Relaxed structures: BaYPd2Ga2

Films of BaYPd2Ga2 with (11-20) faces were cut to different thicknesses. Each has the bulk's composition, and bare surfaces. The in-plane lattice was held at the bulk's, and all atoms relaxed.

BaYPd2Ga2 (P-3m1), relaxed in PBEsol:
{"group": "P-3m1", "cell": {"a": 4.504, "c": 7.731}, "sites": [["Ba", "1a", 0, 0, 0], ["Ga", "2d", "1/3", "2/3", 0.6944], ["Pd", "2d", "1/3", "2/3", 0.3112], ["Y", "1b", 0, 0, 0.5]]}

The (11-20) surface of BaYPd2Ga2 (P-3m1), 4.5 Å film, relaxed in r2SCAN:
12
Lattice="8.0456 0 0 0 7.7979 0 0 0 15.2518" pbc="T T F"
Ga 2.632 1.167 6.315
Ga 5.413 6.63 6.315
Y 4.023 3.899 6.432
Ba 0 3.899 6.68
Pd 5.355 1.324 6.816
Pd 2.691 6.474 6.816
Pd 2.691 2.575 8.436
Pd 5.355 5.223 8.436
Ba 0 0 8.572
Y 4.023 0 8.819
Ga 5.413 2.731 8.937
Ga 2.632 5.066 8.937

The (11-20) surface of BaYPd2Ga2 (P-3m1), 4.5 Å film, relaxed in PBEsol:
12
Lattice="7.7308 0 0 0 7.8005 0 0 0 15.2518" pbc="T T F"
Ga 2.606 1.078 6.258
Ga 5.125 6.722 6.258
Y 3.865 3.9 6.451
Ba 0 3.9 6.728
Pd 5.226 1.396 6.859
Pd 2.505 6.404 6.859
Pd 2.505 2.504 8.392
Pd 5.226 5.296 8.392
Ba 0 0 8.524
Y 3.865 0 8.801
Ga 5.125 2.822 8.993
Ga 2.606 4.979 8.993

The (11-20) surface of BaYPd2Ga2 (P-3m1), 6.8 Å film, relaxed in r2SCAN:
18
Lattice="8.0456 0 0 0 7.7979 0 0 0 17.5036" pbc="T T F"
Ba 0 3.899 6.401
Ga 2.569 1.297 6.467
Ga 5.477 6.501 6.467
Pd 5.224 1.249 6.63
Pd 2.822 6.549 6.63
Y 4.023 3.899 6.859
Ba 0 0 8.752
Y 4.023 0 8.752
Ga 5.94 2.513 8.752
Pd 2.28 2.65 8.752
Pd 5.765 5.147 8.752
Ga 2.106 5.284 8.752
Y 4.023 3.899 10.645
Pd 5.224 1.249 10.873
Pd 2.822 6.549 10.873
Ga 2.569 1.297 11.036
Ga 5.477 6.501 11.036
Ba 0 3.899 11.103

The (11-20) surface of BaYPd2Ga2 (P-3m1), 6.8 Å film, relaxed in PBEsol:
18
Lattice="7.7308 0 0 0 7.8005 0 0 0 17.5036" pbc="T T F"
Ba 0 3.9 6.377
Ga 2.474 1.276 6.46
Ga 5.256 6.524 6.46
Pd 5.104 1.271 6.644
Pd 2.627 6.53 6.644
Y 3.865 3.9 6.83
Ba 0 0 8.752
Y 3.865 0 8.752
Pd 2.196 2.634 8.752
Ga 5.709 2.551 8.752
Ga 2.022 5.249 8.752
Pd 5.534 5.166 8.752
Y 3.865 3.9 10.673
Pd 5.104 1.271 10.86
Pd 2.627 6.53 10.86
Ga 2.474 1.276 11.043
Ga 5.256 6.524 11.043
Ba 0 3.9 11.127

The (11-20) surface of BaYPd2Ga2 (P-3m1), 9.0 Å film, relaxed in r2SCAN:
24
Lattice="8.0456 0 0 0 7.7979 0 0 0 19.7554" pbc="T T F"
Ba 0 3.899 6.381
Ga 2.564 1.296 6.524
Ga 5.481 6.502 6.524
Pd 5.101 1.171 6.7
Y 4.023 3.899 6.691
Pd 2.944 6.627 6.7
Ba 0 0 8.684
Ga 5.807 2.545 8.692
Pd 2.341 2.626 8.709
Pd 5.704 5.172 8.709
Ga 2.239 5.253 8.692
Y 4.023 0 9.05
Y 4.023 3.899 10.705
Pd 5.704 1.273 11.046
Pd 2.341 6.525 11.046
Ga 2.239 1.354 11.063
Ba 0 3.899 11.072
Ga 5.807 6.444 11.063
Y 4.023 0 13.064
Pd 2.944 2.728 13.055
Pd 5.101 5.07 13.055
Ga 5.481 2.603 13.231
Ga 2.564 5.195 13.231
Ba 0 0 13.375

The (11-20) surface of BaYPd2Ga2 (P-3m1), 9.0 Å film, relaxed in PBEsol:
24
Lattice="7.7308 0 0 0 7.8005 0 0 0 19.7554" pbc="T T F"
Ba 0 3.9 6.421
Ga 2.473 1.284 6.504
Ga 5.258 6.517 6.504
Pd 5.003 1.206 6.695
Y 3.865 3.9 6.675
Pd 2.728 6.595 6.695
Ba 0 0 8.663
Pd 2.272 2.613 8.714
Ga 5.563 2.577 8.731
Ga 2.168 5.224 8.731
Pd 5.459 5.188 8.714
Y 3.865 0 8.986
Y 3.865 3.9 10.77
Ga 2.168 1.324 11.025
Pd 5.459 1.287 11.041
Pd 2.272 6.513 11.041
Ga 5.563 6.477 11.025
Ba 0 3.9 11.093
Y 3.865 0 13.08
Pd 2.728 2.695 13.061
Pd 5.003 5.106 13.061
Ba 0 0 13.335
Ga 5.258 2.617 13.251
Ga 2.473 5.184 13.251
